Relaxed structures: YAu2GaAl

In YAu2GaAl, every Ga atom was replaced by In or Sn. Each began in the structure of YAu2GaAl, and the atoms and the lattice relaxed within its symmetry.

YAu2GaAl (P4/nmm), relaxed in PBEsol (VASP):
{"group": "P4/nmm", "origin": 2, "cell": {"a": 4.248, "c": 10.617}, "sites": [["Al", "2b", 0.25, 0.75, 0.5], ["Au", "2a", 0.25, 0.75, 0], ["Au", "2c", 0.25, 0.25, 0.368], ["Ga", "2c", 0.25, 0.25, 0.1369], ["Y", "2c", 0.25, 0.25, 0.7553]]}

YAu2GaAl (P4/nmm), relaxed in LAK (VASP):
{"group": "P4/nmm", "origin": 2, "cell": {"a": 4.328, "c": 10.761}, "sites": [["Al", "2b", 0.25, 0.75, 0.5], ["Au", "2a", 0.25, 0.75, 0], ["Au", "2c", 0.25, 0.25, 0.3703], ["Ga", "2c", 0.25, 0.25, 0.1378], ["Y", "2c", 0.25, 0.25, 0.7501]]}

YAu2GaAl (P4/nmm), relaxed in MS-B86bl (VASP):
{"group": "P4/nmm", "origin": 2, "cell": {"a": 4.303, "c": 10.56}, "sites": [["Al", "2b", 0.25, 0.75, 0.5], ["Au", "2a", 0.25, 0.75, 0], ["Au", "2c", 0.25, 0.25, 0.3677], ["Ga", "2c", 0.25, 0.25, 0.1332], ["Y", "2c", 0.25, 0.25, 0.7559]]}

YAu2InAl (P4/nmm), unstable to distortion according to a learned potential, relaxed in PBEsol (VASP):
{"group": "P4/nmm", "origin": 2, "cell": {"a": 4.229, "c": 11.617}, "sites": [["Al", "2b", 0.25, 0.75, 0.5], ["Au", "2a", 0.25, 0.75, 0], ["Au", "2c", 0.25, 0.25, 0.376], ["In", "2c", 0.25, 0.25, 0.1485], ["Y", "2c", 0.25, 0.25, 0.7288]]}

YAu2InAl (P4/nmm), unstable to distortion according to a learned potential, relaxed in LAK (VASP):
{"group": "P4/nmm", "origin": 2, "cell": {"a": 4.322, "c": 11.886}, "sites": [["Al", "2b", 0.25, 0.75, 0.5], ["Au", "2a", 0.25, 0.75, 0], ["Au", "2c", 0.25, 0.25, 0.3803], ["In", "2c", 0.25, 0.25, 0.1517], ["Y", "2c", 0.25, 0.25, 0.7168]]}

YAu2SnAl (P4/nmm), unstable to distortion according to a learned potential, relaxed in PBEsol (VASP):
{"group": "P4/nmm", "origin": 2, "cell": {"a": 4.317, "c": 11.187}, "sites": [["Al", "2b", 0.25, 0.75, 0.5], ["Au", "2a", 0.25, 0.75, 0], ["Au", "2c", 0.25, 0.25, 0.3801], ["Sn", "2c", 0.25, 0.25, 0.1477], ["Y", "2c", 0.25, 0.25, 0.7439]]}

YAu2SnAl (P4/nmm), unstable to distortion according to a learned potential, relaxed in LAK (VASP):
{"group": "P4/nmm", "origin": 2, "cell": {"a": 4.399, "c": 11.366}, "sites": [["Al", "2b", 0.25, 0.75, 0.5], ["Au", "2a", 0.25, 0.75, 0], ["Au", "2c", 0.25, 0.25, 0.3825], ["Sn", "2c", 0.25, 0.25, 0.1493], ["Y", "2c", 0.25, 0.25, 0.7326]]}

YAu2SnAl (P4/nmm), unstable to distortion according to a learned potential, relaxed in MS-B86bl (VASP):
{"group": "P4/nmm", "origin": 2, "cell": {"a": 4.357, "c": 11.172}, "sites": [["Al", "2b", 0.25, 0.75, 0.5], ["Au", "2a", 0.25, 0.75, 0], ["Au", "2c", 0.25, 0.25, 0.3801], ["Sn", "2c", 0.25, 0.25, 0.1462], ["Y", "2c", 0.25, 0.25, 0.7432]]}

YAu2SnAl (P4/nmm), held on the lattice of YAu2GaAl, relaxed in r2SCAN (VASP):
{"group": "P4/nmm", "origin": 2, "cell": {"a": 4.278, "c": 10.65}, "sites": [["Al", "2b", 0.25, 0.75, 0.5], ["Au", "2a", 0.25, 0.75, 0], ["Au", "2c", 0.25, 0.25, 0.3841], ["Sn", "2c", 0.25, 0.25, 0.1479], ["Y", "2c", 0.25, 0.25, 0.7399]]}

YAu2SnAl (P4/nmm), held on the lattice of YAu2GaAl, relaxed in PBEsol (VASP):
{"group": "P4/nmm", "origin": 2, "cell": {"a": 4.248, "c": 10.618}, "sites": [["Al", "2b", 0.25, 0.75, 0.5], ["Au", "2a", 0.25, 0.75, 0], ["Au", "2c", 0.25, 0.25, 0.3834], ["Sn", "2c", 0.25, 0.25, 0.1479], ["Y", "2c", 0.25, 0.25, 0.7413]]}

YAu2SnAl (P4/nmm), held on the lattice of YAu2GaAl, relaxed in LAK (VASP):
{"group": "P4/nmm", "origin": 2, "cell": {"a": 4.328, "c": 10.762}, "sites": [["Al", "2b", 0.25, 0.75, 0.5], ["Au", "2a", 0.25, 0.75, 0], ["Au", "2c", 0.25, 0.25, 0.385], ["Sn", "2c", 0.25, 0.25, 0.1487], ["Y", "2c", 0.25, 0.25, 0.7357]]}
